Relaxed structures: WO3

A uniaxial stress strained WO3 along [100]. Positive strain is tensile. The atoms and the rest of the lattice relaxed, so that the only stress is the imposed one.

WO3 (P21/c), -0.8% uniaxial strain along [100], relaxed in PBE (VASP):
{"group": "P2_1/c", "cell": {"a": 7.671, "b": 7.608, "c": 7.851, "beta": 90.01}, "sites": [["O", "4e", 0.0061, 0.0021, 0.2456], ["O", "4e", 0.0074, 0.2474, 0.5042], ["O", "4e", 0.2436, 0.7429, 0.2525], ["O", "4e", 0.2564, 0.2427, 0.7526], ["O", "4e", 0.4926, 0.744, 0.0041], ["O", "4e", 0.494, 0.5021, 0.7423], ["W", "4e", 0.0206, 0.2385, 0.7775], ["W", "4e", 0.4794, 0.7386, 0.2775]]}

WO3 (P21/c), -1.6% uniaxial strain along [100], relaxed in PBE (VASP):
{"group": "P2_1/c", "cell": {"a": 7.609, "b": 7.606, "c": 7.877, "beta": 90.19}, "sites": [["O", "4e", 0.0065, 0.2371, 0.5043], ["O", "4e", 0.0153, 0.5003, 0.2641], ["O", "4e", 0.2447, 0.7387, 0.7521], ["O", "4e", 0.2553, 0.2319, 0.2517], ["O", "4e", 0.4862, 0, 0.7347], ["O", "4e", 0.4943, 0.7362, 0.5045], ["W", "4e", 0.0169, 0.2412, 0.7793], ["W", "4e", 0.4846, 0.7393, 0.7797]]}

WO3 (P21/c), -2.4% uniaxial strain along [100], relaxed in PBE (VASP) (doubtful):
{"group": "P2_1/c", "cell": {"a": 7.547, "b": 7.616, "c": 7.895, "beta": 90.29}, "sites": [["O", "4e", 0.003, 0.2357, 0.4954], ["O", "4e", 0.0226, 0.5006, 0.2662], ["O", "4e", 0.2467, 0.722, 0.7488], ["O", "4e", 0.2533, 0.232, 0.2485], ["O", "4e", 0.4765, 0.5004, 0.2375], ["O", "4e", 0.4957, 0.7392, 0.4955], ["W", "4e", 0.0083, 0.2381, 0.2194], ["W", "4e", 0.4887, 0.7398, 0.2197]]}

WO3 (P21/c), -2.4% uniaxial strain along [100], other dimensions held, relaxed in PBE (VASP):
{"group": "P2_1/c", "cell": {"a": 7.547, "b": 7.551, "c": 7.869, "beta": 90.01}, "sites": [["O", "4e", 0.0053, 0.7297, 0.4945], ["O", "4e", 0.0278, 0.5, 0.7714], ["O", "4e", 0.2452, 0.2178, 0.7489], ["O", "4e", 0.2548, 0.7252, 0.2475], ["O", "4e", 0.4713, 0.5005, 0.7314], ["O", "4e", 0.4945, 0.2322, 0.4951], ["W", "4e", 0.0123, 0.7397, 0.2185], ["W", "4e", 0.4851, 0.2425, 0.2196]]}
